Relaxed structures: BaSrHf2O6

A uniaxial stress strained BaSrHf2O6 along [001]. Positive strain is tensile. Indices refer to the conventional cell of the ordered crystal (Pmm2). On the cubic axes of the simpler crystal in which Sr and Ba aren't told apart, [001] is of the type <110>. The atoms and the rest of the lattice relaxed, so that the only stress is the imposed one.

BaSrHf2O6 (Pmm2), unstable to distortion according to a learned potential, relaxed in PBE:
{"group": "Pmm2", "cell": {"a": 4.176, "b": 5.91, "c": 5.913}, "sites": [["Ba", "1a", 0, 0, 0.9957], ["Hf", "1c", 0.5, 0, 0.4946], ["Hf", "1d", 0.5, 0.5, 0.9962], ["O", "1a", 0, 0, 0.4943], ["O", "1b", 0, 0.5, 0.9856], ["O", "2h", 0.5, 0.2516, 0.2448], ["O", "2h", 0.5, 0.2537, 0.7396], ["Sr", "1b", 0, 0.5, 0.5071]]}

BaSrHf2O6 (Pmm2), +1.2% uniaxial strain along [001], relaxed in PBE:
{"group": "Pmm2", "cell": {"a": 4.168, "b": 5.887, "c": 5.984}, "sites": [["Ba", "1a", 0, 0, 0.9975], ["Hf", "1c", 0.5, 0, 0.495], ["Hf", "1d", 0.5, 0.5, 0.9981], ["O", "1a", 0, 0, 0.4937], ["O", "1b", 0, 0.5, 0.9786], ["O", "2h", 0.5, 0.2504, 0.2425], ["O", "2h", 0.5, 0.2546, 0.7377], ["Sr", "1b", 0, 0.5, 0.519]]}

BaSrHf2O6 (Pmm2), +2.4% uniaxial strain along [001], relaxed in PBE:
{"group": "Pmm2", "cell": {"a": 4.16, "b": 5.865, "c": 6.055}, "sites": [["Ba", "1a", 0, 0, 0.9993], ["Hf", "1c", 0.5, 0, 0.4953], ["Hf", "1d", 0.5, 0.5, 0.9997], ["O", "1a", 0, 0, 0.4925], ["O", "1b", 0, 0.5, 0.9749], ["O", "2h", 0.5, 0.2496, 0.2405], ["O", "2h", 0.5, 0.255, 0.7363], ["Sr", "1b", 0, 0.5, 0.527]]}

BaSrHf2O6 (Pmm2), +3.6% uniaxial strain along [001], relaxed in PBE:
{"group": "Pmm2", "cell": {"a": 4.153, "b": 5.846, "c": 6.126}, "sites": [["Ba", "1a", 0, 0, 0.0021], ["Hf", "1c", 0.5, 0, 0.4959], ["Hf", "1d", 0.5, 0.5, 0.0014], ["O", "1a", 0, 0, 0.4904], ["O", "1b", 0, 0.5, 0.9716], ["O", "2h", 0.5, 0.2488, 0.2383], ["O", "2h", 0.5, 0.2554, 0.7346], ["Sr", "1b", 0, 0.5, 0.5349]]}

BaSrHf2O6 (Pmm2), +3.6% uniaxial strain along [001], other dimensions held, relaxed in PBE:
{"group": "Pmm2", "cell": {"a": 4.176, "b": 5.91, "c": 6.126}, "sites": [["Ba", "1a", 0, 0, 0.0037], ["Hf", "1c", 0.5, 0, 0.4963], ["Hf", "1d", 0.5, 0.5, 0.0021], ["O", "1a", 0, 0, 0.4897], ["O", "1b", 0, 0.5, 0.9714], ["O", "2h", 0.5, 0.2483, 0.237], ["O", "2h", 0.5, 0.2555, 0.7336], ["Sr", "1b", 0, 0.5, 0.5377]]}
